Relaxed structures: In3GaAs3Sb

In In3GaAs3Sb, every Sb atom was replaced by P or Bi. Each began in the structure of In3GaAs3Sb, and the atoms and the lattice relaxed within its symmetry.

In3GaAs3Sb (Cm), relaxed in r2SCAN (VASP):
{"group": "Cm", "cell": {"a": 14.395, "b": 4.321, "c": 7.486, "beta": 100.0}, "sites": [["As", "2a", 0.0029, 0.5, 0.4904], ["As", "2a", 0.0035, 0, 0.0104], ["As", "2a", 0.2526, 0, 0.752], ["Ga", "2a", 0.0528, 0.5, 0.1855], ["In", "2a", 0.0653, 0, 0.6872], ["In", "2a", 0.3167, 0, 0.4478], ["In", "2a", 0.3171, 0.5, 0.9312], ["Sb", "2a", 0.2391, 0.5, 0.2454]]}

In3GaAs3Sb (Cm), relaxed in PBEsol (VASP):
{"group": "Cm", "cell": {"a": 14.342, "b": 4.307, "c": 7.457, "beta": 100.02}, "sites": [["As", "2a", 0.0029, 0.5, 0.4907], ["As", "2a", 0.0037, 0, 0.0105], ["As", "2a", 0.2525, 0, 0.7521], ["Ga", "2a", 0.0526, 0.5, 0.1853], ["In", "2a", 0.0652, 0, 0.6874], ["In", "2a", 0.3167, 0, 0.4475], ["In", "2a", 0.3172, 0.5, 0.9313], ["Sb", "2a", 0.2391, 0.5, 0.2452]]}

In3GaAs3Sb (Cm), relaxed in LDA (GPAW):
{"group": "Cm", "cell": {"a": 14.165, "b": 4.257, "c": 7.37, "beta": 100.04}, "sites": [["As", "2a", 0.0029, 0.5, 0.4915], ["As", "2a", 0.0035, 0, 0.0095], ["As", "2a", 0.2523, 0, 0.7521], ["Ga", "2a", 0.0531, 0.5, 0.185], ["In", "2a", 0.065, 0, 0.6875], ["In", "2a", 0.3167, 0, 0.4476], ["In", "2a", 0.317, 0.5, 0.9313], ["Sb", "2a", 0.2396, 0.5, 0.2456]]}

In3GaAs3Sb (Cm), relaxed in r2SCAN+D3(BJ) (GPAW):
{"group": "Cm", "cell": {"a": 14.298, "b": 4.292, "c": 7.437, "beta": 100.0}, "sites": [["As", "2a", 0.0029, 0.5, 0.4907], ["As", "2a", 0.0035, 0, 0.01], ["As", "2a", 0.2525, 0, 0.7521], ["Ga", "2a", 0.0529, 0.5, 0.1852], ["In", "2a", 0.0653, 0, 0.6873], ["In", "2a", 0.3167, 0, 0.4477], ["In", "2a", 0.3171, 0.5, 0.9315], ["Sb", "2a", 0.239, 0.5, 0.2454]]}

In3GaAs3P (Cm), relaxed in r2SCAN (VASP):
{"group": "Cm", "cell": {"a": 13.911, "b": 4.204, "c": 7.297, "beta": 99.94}, "sites": [["As", "2a", 0.2473, 0.5, 0.2493], ["As", "2a", 0.4929, 0.5, 0.9806], ["As", "2a", 0.4997, 0, 0.518], ["Ga", "2a", 0.4328, 0, 0.8108], ["In", "2a", 0.186, 0, 0.0506], ["In", "2a", 0.1924, 0.5, 0.5752], ["In", "2a", 0.439, 0.5, 0.3124], ["P", "2a", 0.2598, 0, 0.753]]}

In3GaAs3P (Cm), relaxed in PBEsol (VASP):
{"group": "Cm", "cell": {"a": 13.874, "b": 4.192, "c": 7.276, "beta": 99.97}, "sites": [["As", "2a", 0.2475, 0.5, 0.2496], ["As", "2a", 0.493, 0.5, 0.9805], ["As", "2a", 0.4997, 0, 0.5181], ["Ga", "2a", 0.4326, 0, 0.811], ["In", "2a", 0.186, 0, 0.0503], ["In", "2a", 0.1923, 0.5, 0.5755], ["In", "2a", 0.4393, 0.5, 0.3121], ["P", "2a", 0.2596, 0, 0.753]]}

In3GaAs3P (Cm), relaxed in LDA (GPAW):
{"group": "Cm", "cell": {"a": 13.735, "b": 4.15, "c": 7.196, "beta": 99.99}, "sites": [["As", "2a", 0.2476, 0.5, 0.2496], ["As", "2a", 0.4935, 0.5, 0.9821], ["As", "2a", 0.4998, 0, 0.5165], ["Ga", "2a", 0.4332, 0, 0.8113], ["In", "2a", 0.1862, 0, 0.051], ["In", "2a", 0.192, 0.5, 0.5748], ["In", "2a", 0.4391, 0.5, 0.3122], ["P", "2a", 0.2586, 0, 0.7525]]}

In3GaAs3Bi (Cm), relaxed in PBEsol (VASP):
{"group": "Cm", "cell": {"a": 14.485, "b": 4.318, "c": 7.537, "beta": 99.87}, "sites": [["As", "2a", 0.0036, 0, 0.0079], ["As", "2a", 0.0043, 0.5, 0.4927], ["As", "2a", 0.2523, 0, 0.7526], ["Bi", "2a", 0.2375, 0.5, 0.2434], ["Ga", "2a", 0.0472, 0.5, 0.1834], ["In", "2a", 0.0663, 0, 0.6872], ["In", "2a", 0.3188, 0.5, 0.9273], ["In", "2a", 0.32, 0, 0.4555]]}

In3GaAs3Bi (Cm), relaxed in LDA (GPAW):
{"group": "Cm", "cell": {"a": 14.3, "b": 4.27, "c": 7.449, "beta": 99.9}, "sites": [["As", "2a", 0.0033, 0, 0.007], ["As", "2a", 0.0043, 0.5, 0.4936], ["As", "2a", 0.2521, 0, 0.7525], ["Bi", "2a", 0.238, 0.5, 0.2437], ["Ga", "2a", 0.0478, 0.5, 0.1832], ["In", "2a", 0.066, 0, 0.6874], ["In", "2a", 0.3185, 0.5, 0.9271], ["In", "2a", 0.32, 0, 0.4555]]}

In3GaAs3Bi (Cm), relaxed in r2SCAN+D3(BJ) (GPAW):
{"group": "Cm", "cell": {"a": 14.443, "b": 4.314, "c": 7.499, "beta": 99.94}, "sites": [["As", "2a", 0.0029, 0, 0.0079], ["As", "2a", 0.0039, 0.5, 0.493], ["As", "2a", 0.2524, 0, 0.7524], ["Bi", "2a", 0.238, 0.5, 0.244], ["Ga", "2a", 0.0487, 0.5, 0.1842], ["In", "2a", 0.0664, 0, 0.6875], ["In", "2a", 0.3182, 0.5, 0.9268], ["In", "2a", 0.3195, 0, 0.4542]]}
